Computed properties of Ba3La6CoIr2 (P-31m)

This crystal was built from BaLa2Co (P-3m1) by replacing 66.7% of the Co by Cu in an ordered pattern, then replacing Cu by Ir.

How was it computed?
We optimised the atoms and lattice with plane-wave r2SCAN in our DFT code, keeping the symmetry. For comparison we relaxed it with the hybrid HSE06 (our DFT code) and PBEsol (our DFT code).

Computing times, on virtual CPUs of a shared AMD EPYC server
Method | k-points | One run
r2SCAN (our DFT code) | 5×5×4 | 2.5 min on 1 CPU
r2SCAN (VASP) | 5×5×4 | not given
PBEsol (our DFT code) | 5×5×4 | 74 s on 1 CPU
mBEEF (VASP) | 5×5×4 | not given
r2SCAN (our DFT code, second run) | 5×5×4 | 1.8 min on 1 CPU
HSE06 (our DFT code) | 5×5×4 | 87 s on 8 CPUs
One run is the wall time to compute the 12-atom cell from scratch, at fixed geometry with those k-points, plus any analysis of its bands, orbitals and charges, which differs between methods.

The properties listed below are for a state with no moment on Co. HSE06 tends to make a metal's bands too wide and its moments too large, so a GGA is often nearer to measurement. The density of states is a broadened average over interpolated bands, and can be 20% or more from the value at the Fermi level itself.

Where are the atoms?
The crystal is trigonal (P-31m). Its primitive cell in POSCAR format:
Ba3La6CoIr2
1.0
6.3725 3.6792 0
-6.3725 3.6792 0
0 0 10.0697
Ir Co Ba La
2 1 3 6
Direct
0 0 0.5
0.6667 0.3333 0.5
0.3333 0.6667 0.5
0 0 0
0.3333 0.6667 0
0.6667 0.3333 0
0.3333 0.3422 0.356
0.6578 0.9912 0.356
0.0088 0.6667 0.356
0.3333 0.9912 0.644
0.6578 0.6667 0.644
0.0088 0.3422 0.644

What is known of its stability?
At 0 K, PBEsol finds no imaginary vibration at the zone centre.

What does the calculation predict?
Property | Method and value
Formation energy (eV/atom) | r2SCAN gives −0.323, HSE06 gives −0.299, PBEsol gives −0.272
Volume per atom (Å³) | r2SCAN gives 39.35, HSE06 gives 39.80, PBEsol gives 36.71
Bulk modulus (GPa) | PBEsol gives 23
Density of states within 0.4 eV of E_F (states/eV per atom) | r2SCAN gives 1.01, HSE06 gives 0.88, PBEsol gives 1.02
Shear modulus (GPa) | PBEsol gives 11
Debye temperature from elasticity (K) | PBEsol gives 130

It has no band gap in r2SCAN. It has none in HSE06 either.